Relaxed structures: Sc6RuBi2

One point defect at a time was put into Sc6RuBi2: Sc vacancy (12-fold site); H interstitial. The perfect cell has 27 atoms. Its lattice was held, and the atoms relaxed.

A neutral Sc vacancy (12-fold site) in Sc6RuBi2 (P-62m), 27-atom cell, relaxed in r2SCAN:
26
Lattice="7.7697 0 3.99 -3.8849 6.7288 3.99 -3.8849 -6.7288 3.99" pbc="T T T"
Ru 0.05 0 0.105
Sc 0.926 -1.576 1.975
Sc 0.926 1.576 1.975
Sc -1.79 0 2.16
Sc -1.492 -2.66 3.999
Ru 0.131 0 3.992
Sc 3.079 0 3.976
Sc -1.492 2.66 3.999
Sc -1.787 0 5.831
Bi 0.032 -4.52 5.993
Bi 3.876 -2.281 6.005
Bi -3.923 -2.24 5.954
Sc 0.906 -1.594 6.011
Sc 0.906 1.594 6.011
Bi -3.923 2.24 5.954
Bi 3.876 2.281 6.005
Bi 0.032 4.52 5.993
Ru 0.02 0 7.869
Sc 2.342 -4.259 7.996
Sc -1.539 -2.486 7.951
Sc -4.771 0 7.955
Sc 2.93 0 8.014
Sc -1.539 2.486 7.951
Sc 2.342 4.259 7.996
Sc 0.845 -1.502 9.974
Sc 0.845 1.502 9.974

A neutral Sc vacancy (12-fold site) in Sc6RuBi2 (P-62m), 27-atom cell, relaxed in PBEsol:
26
Lattice="7.7105 0 3.927 -3.8552 6.6775 3.927 -3.8552 -6.6775 3.927" pbc="T T T"
Ru 0.044 0 0.087
Sc 0.925 -1.568 1.94
Sc 0.925 1.568 1.94
Sc -1.773 0 2.118
Sc -1.475 -2.638 3.939
Ru 0.113 0 3.933
Sc 3.034 0 3.925
Sc -1.475 2.638 3.939
Sc -1.779 0 5.751
Bi 0.036 -4.497 5.899
Bi 3.853 -2.255 5.909
Bi -3.893 -2.223 5.855
Sc 0.898 -1.587 5.926
Sc 0.898 1.587 5.926
Bi -3.893 2.223 5.855
Bi 3.853 2.255 5.909
Bi 0.036 4.497 5.899
Sc -1.524 -2.484 7.835
Sc -4.74 0 7.829
Ru 0.004 0 7.764
Sc -1.524 2.484 7.835
Sc 2.334 -4.223 7.856
Sc 2.908 0 7.879
Sc 2.334 4.223 7.856
Sc 0.838 -1.503 9.812
Sc 0.838 1.503 9.812

A neutral H interstitial in Sc6RuBi2 (P-62m), 27-atom cell, relaxed in r2SCAN:
28
Lattice="7.7697 0 3.99 -3.8849 6.7288 3.99 -3.8849 -6.7288 3.99" pbc="T T T"
Sc 0.913 1.581 2.045
Sc -1.523 -2.637 3.878
Ru -0.079 -0.136 3.903
Sc 2.95 -0.092 3.898
Sc -1.555 2.509 3.898
Ru -3.737 -6.472 3.957
Sc 5.972 -0.068 5.792
Sc 0.89 1.541 5.85
Sc -3.045 5.138 5.792
Bi 3.862 -2.264 5.886
Bi 3.894 2.138 5.884
Bi -3.892 2.213 5.886
Bi -0.095 4.441 5.884
Bi -0.002 -4.504 5.965
Bi -3.9 -2.254 5.965
Sc 0.867 -1.592 5.953
Sc -1.812 -0.045 5.953
H 2.783 4.821 5.981
Sc 2.31 4.001 7.83
Sc 2.433 -4.127 7.921
Sc -4.791 0.043 7.921
Sc 2.98 -0.046 7.91
Ru 0.042 0.074 7.856
Sc -1.53 2.558 7.91
Sc -1.5 -2.599 8.025
Sc 0.898 1.555 9.845
Sc 0.874 -1.598 9.983
Sc -1.821 -0.042 9.983

A neutral H interstitial in Sc6RuBi2 (P-62m), 27-atom cell, relaxed in PBEsol:
28
Lattice="7.7105 0 3.927 -3.8552 6.6775 3.927 -3.8552 -6.6775 3.927" pbc="T T T"
Sc 0.901 1.561 1.991
Sc -1.508 -2.611 3.837
Ru -0.064 -0.111 3.846
Sc 2.934 -0.081 3.841
Sc -1.537 2.501 3.841
Ru -3.749 -6.493 3.895
Sc 5.918 -0.06 5.73
Sc -3.011 5.095 5.73
Bi 3.841 -2.248 5.801
Sc 0.886 1.535 5.766
Bi 3.864 2.133 5.793
Bi -3.867 2.202 5.801
Bi -0.084 4.413 5.793
Bi -0.004 -4.471 5.864
Bi -3.87 -2.239 5.864
Sc 0.869 -1.582 5.86
Sc -1.804 -0.039 5.86
H 2.755 4.771 5.861
Ru 0.04 0.068 7.739
Sc 2.305 3.992 7.706
Sc 2.406 -4.102 7.792
Sc -4.755 0.032 7.792
Sc 2.963 -0.036 7.788
Sc -1.513 2.548 7.788
Sc -1.496 -2.591 7.879
Sc 0.89 1.542 9.703
Sc 0.872 -1.588 9.797
Sc -1.811 -0.039 9.797
